Crystal record: CsSiS3 (P-1)

CsSiS3 was derived from CsSnSe3 (P-1) by replacing Sn by Si, then replacing Se by S.

HSE06: hybrid DFT (our DFT code), gave the structure
r2SCAN: meta-GGA DFT (our DFT code), relaxed for itself
HISS+SOC: hybrid DFT (our DFT code), relaxed for itself

Computing times, on virtual CPUs of a shared AMD EPYC server
Method | k-points | One run
HSE06 (our DFT code) | 5×4×4 | 78 s on 2 CPUs
r2SCAN (our DFT code) | 5×4×4 | 70 s on 1 CPU
r2SCAN+D3(BJ) (VASP) | 5×4×4 | not given
r2SCAN-L (VASP) | 5×4×4 | not given
HISS+SOC (our DFT code) | 3×2×2 | 1.8 min on 2 CPUs
One run is the wall time to compute the 10-atom cell from scratch, at fixed geometry with those k-points, plus any analysis of its bands, orbitals and charges, which differs between methods. Semilocal runs correct the energies, forces and stresses of HISS+SOC (our DFT code) for a coarse k-mesh, and a single run's time leaves them out.

The formation energy's elemental references include the S8 molecule. HISS is a doubly range-separated hybrid on PBE, with exact exchange only at middle range. A review of the runs doubts the band gap, formation energy and volume per atom from HSE06 (our DFT code) and HISS+SOC (our DFT code), as the cell's symmetry or starting geometry may have kept it from a lower structure.

The crystal is triclinic (P-1). Its primitive cell in extended XYZ format, in Å:
10
Lattice="6.192 -0.0303 0.177 -2.0595 7.6478 -0.0492 -2.7882 -2.3663 5.9737" pbc="T T T"
S -1.828 2.937 3.789
S 3.172 2.314 2.313
S -0.757 4.759 1.152
S 2.101 0.492 4.95
S -0.996 -0.049 5.652
S 2.341 5.3 0.449
Si -2.271 1.67 5.55
Si 3.616 3.581 0.551
Cs 0.029 0.466 2.104
Cs 1.315 4.786 3.997

Cs has 8 S at 3.52 to 3.77 Å; Si has 5 S at 2.14 to 2.38 Å.

At 0 K, HSE06 finds no imaginary vibration at the zone centre.

Band gap (eV): HSE06 gives 3.33, r2SCAN gives 2.63, HISS+SOC gives 3.86
Formation energy (eV/atom): HSE06 gives −0.957, r2SCAN gives −1.029
Volume per atom (Å³): HSE06 gives 28.64, r2SCAN gives 28.39, HISS+SOC gives 28.03
Bulk modulus (GPa): HISS+SOC gives 26
Harmonic-mean electron mass (m_e): r2SCAN gives 0.950, HISS+SOC gives 0.867
Harmonic-mean hole mass (m_e): HISS+SOC gives 1.46

In HSE06 the gap is indirect.